Crystal record: TiMoAgCu2 (I4mm)

This crystal was modelled from TiWAgCu2 (I4mm; itself made from Ti2Cu3 by substitution) by replacing W by Mo.

How was it computed?
r2SCAN: meta-GGA DFT (VASP), gave the structure
PBEsol: plane-wave DFT (ABINIT), relaxed for itself
MACE-MPA-0: machine-learned potential, relaxed for itself
LAK: meta-GGA DFT (VASP), relaxed for itself

Computing times, on virtual CPUs of a shared AMD EPYC server
Method | k-points | One run
r2SCAN (VASP) | 13×13×13 | not given
PBEsol (ABINIT) | 13×13×13 | 12 min on 16 CPUs
LAK (VASP) | 13×13×13 | not given
MACE-MPA-0 | n/a | under 1 s on 1 CPU
One run is the wall time to compute the 5-atom cell from scratch, at fixed geometry with those k-points, plus any analysis of its bands, orbitals and charges, which differs between methods.

The density of states is a broadened average over interpolated bands, and can be 20% or more from the value at the Fermi level itself.

Where are the atoms?
The crystal is tetragonal, I4mm (No. 107), with a = 2.711 Å, c = 19.622 Å. Its sites are Ti 2a (0, 0, 0.4010); Cu 2a (0, 0, 0.8049), 2a (0, 0, 0.9965); Ag 2a (0, 0, 0.2057); Mo 2a (0, 0, 0.5920).

What is known of its stability?
At 0 K, MACE-MPA-0 finds no imaginary vibration in a supercell of 80 atoms. In r2SCAN it is unstable against its elements.

What does the calculation predict?
Method | Formation energy (eV/atom) | Volume per atom (Å³) | Bulk modulus (GPa) | Density of states at E_F (states/eV per atom)
r2SCAN | 0.189 | 14.43 | n/a | 0.88
PBEsol | 0.152 | 14.11 | n/a | 0.90
MACE-MPA-0 | 0.158 | 14.91 | 133 | n/a
LAK | 0.245 | 15.33 | n/a | 0.92

It has no band gap in r2SCAN, and the states at the Fermi level are mainly Ti d and Mo d. The force field EAM has no result, as it relaxes the crystal to another structure.